Relaxed structures: Na3BN2

Biaxial strain was applied to Na3BN2 in the (100) plane. Positive strain is tensile. The atoms and the rest of the lattice relaxed, so that the only stress is the imposed one.

Na3BN2 (P21/c), -1.6% biaxial strain in the (100) plane, relaxed in r2SCAN (VASP):
{"group": "P2_1/c", "cell": {"a": 5.713, "b": 7.759, "c": 7.687, "beta": 110.81}, "sites": [["B", "4e", 0.215, 0.1783, 0.6768], ["N", "4e", 0.0087, 0.2225, 0.1297], ["N", "4e", 0.42, 0.0775, 0.7246], ["Na", "4e", 0.2395, 0.0177, 0.3777], ["Na", "4e", 0.2507, 0.0321, 0.9913], ["Na", "4e", 0.2588, 0.7073, 0.1871]]}

Na3BN2 (P21/c), -1.6% biaxial strain in the (100) plane, relaxed in PBEsol (VASP):
{"group": "P2_1/c", "cell": {"a": 5.73, "b": 7.788, "c": 7.702, "beta": 110.75}, "sites": [["B", "4e", 0.2154, 0.1778, 0.677], ["N", "4e", 0.0092, 0.2222, 0.1294], ["N", "4e", 0.4207, 0.0766, 0.7251], ["Na", "4e", 0.2409, 0.0214, 0.3783], ["Na", "4e", 0.2511, 0.0322, 0.9915], ["Na", "4e", 0.258, 0.7075, 0.1867]]}

Na3BN2 (P21/c), -0.8% biaxial strain in the (100) plane, relaxed in r2SCAN (VASP):
{"group": "P2_1/c", "cell": {"a": 5.691, "b": 7.822, "c": 7.75, "beta": 110.93}, "sites": [["B", "4e", 0.2149, 0.1781, 0.6766], ["N", "4e", 0.0095, 0.2215, 0.1291], ["N", "4e", 0.4192, 0.0763, 0.7245], ["Na", "4e", 0.2411, 0.0205, 0.3783], ["Na", "4e", 0.2521, 0.0311, 0.9913], ["Na", "4e", 0.2565, 0.7078, 0.1864]]}

Na3BN2 (P21/c), -0.8% biaxial strain in the (100) plane, relaxed in PBEsol (VASP):
{"group": "P2_1/c", "cell": {"a": 5.708, "b": 7.852, "c": 7.764, "beta": 111.03}, "sites": [["B", "4e", 0.2147, 0.1778, 0.6767], ["N", "4e", 0.0093, 0.221, 0.1294], ["N", "4e", 0.4192, 0.0754, 0.7244], ["Na", "4e", 0.2404, 0.0214, 0.3781], ["Na", "4e", 0.251, 0.0322, 0.9914], ["Na", "4e", 0.2585, 0.7081, 0.1867]]}

Na3BN2 (P21/c), +0.8% biaxial strain in the (100) plane, relaxed in r2SCAN (VASP):
{"group": "P2_1/c", "cell": {"a": 5.646, "b": 7.948, "c": 7.875, "beta": 111.58}, "sites": [["B", "4e", 0.2134, 0.6783, 0.1759], ["N", "4e", 0.0097, 0.7187, 0.6293], ["N", "4e", 0.4158, 0.5739, 0.2229], ["Na", "4e", 0.2398, 0.5201, 0.8771], ["Na", "4e", 0.2519, 0.5312, 0.4918], ["Na", "4e", 0.2571, 0.2085, 0.6859]]}

Na3BN2 (P21/c), +0.8% biaxial strain in the (100) plane, relaxed in PBEsol (VASP):
{"group": "P2_1/c", "cell": {"a": 5.661, "b": 7.978, "c": 7.89, "beta": 111.59}, "sites": [["B", "4e", 0.2132, 0.6779, 0.1759], ["N", "4e", 0.0095, 0.7184, 0.6292], ["N", "4e", 0.4157, 0.573, 0.2229], ["Na", "4e", 0.2393, 0.5216, 0.8775], ["Na", "4e", 0.2509, 0.5321, 0.4917], ["Na", "4e", 0.2594, 0.2091, 0.6867]]}

Na3BN2 (P21/c), +1.6% biaxial strain in the (100) plane, relaxed in r2SCAN (VASP):
{"group": "P2_1/c", "cell": {"a": 5.62, "b": 8.011, "c": 7.937, "beta": 111.91}, "sites": [["B", "4e", 0.2122, 0.6783, 0.1755], ["N", "4e", 0.0095, 0.7175, 0.6294], ["N", "4e", 0.4137, 0.5726, 0.2219], ["Na", "4e", 0.239, 0.5202, 0.8768], ["Na", "4e", 0.2511, 0.5318, 0.4915], ["Na", "4e", 0.2587, 0.2092, 0.6858]]}

Na3BN2 (P21/c), +1.6% biaxial strain in the (100) plane, relaxed in PBEsol (VASP):
{"group": "P2_1/c", "cell": {"a": 5.637, "b": 8.041, "c": 7.952, "beta": 111.88}, "sites": [["B", "4e", 0.2123, 0.678, 0.1755], ["N", "4e", 0.0096, 0.7171, 0.629], ["N", "4e", 0.4138, 0.5719, 0.2221], ["Na", "4e", 0.2386, 0.5217, 0.8772], ["Na", "4e", 0.2509, 0.532, 0.4919], ["Na", "4e", 0.26, 0.2096, 0.6868]]}

Na3BN2 (P21/c), +1.6% biaxial strain in the (100) plane, other dimensions held, relaxed in r2SCAN (VASP):
{"group": "P2_1/c", "cell": {"a": 5.682, "b": 8.011, "c": 7.937, "beta": 111.58}, "sites": [["B", "4e", 0.2137, 0.6783, 0.1761], ["N", "4e", 0.0117, 0.7189, 0.6295], ["N", "4e", 0.4145, 0.574, 0.2228], ["Na", "4e", 0.2404, 0.5208, 0.8782], ["Na", "4e", 0.2516, 0.5298, 0.4923], ["Na", "4e", 0.2569, 0.209, 0.6862]]}

Na3BN2 (P21/c), +1.6% biaxial strain in the (100) plane, other dimensions held, relaxed in PBEsol (VASP):
{"group": "P2_1/c", "cell": {"a": 5.697, "b": 8.041, "c": 7.952, "beta": 111.62}, "sites": [["B", "4e", 0.2135, 0.678, 0.1758], ["N", "4e", 0.0116, 0.7183, 0.6292], ["N", "4e", 0.4145, 0.5732, 0.2228], ["Na", "4e", 0.2404, 0.5228, 0.8774], ["Na", "4e", 0.2505, 0.5311, 0.4918], ["Na", "4e", 0.2587, 0.2089, 0.6869]]}
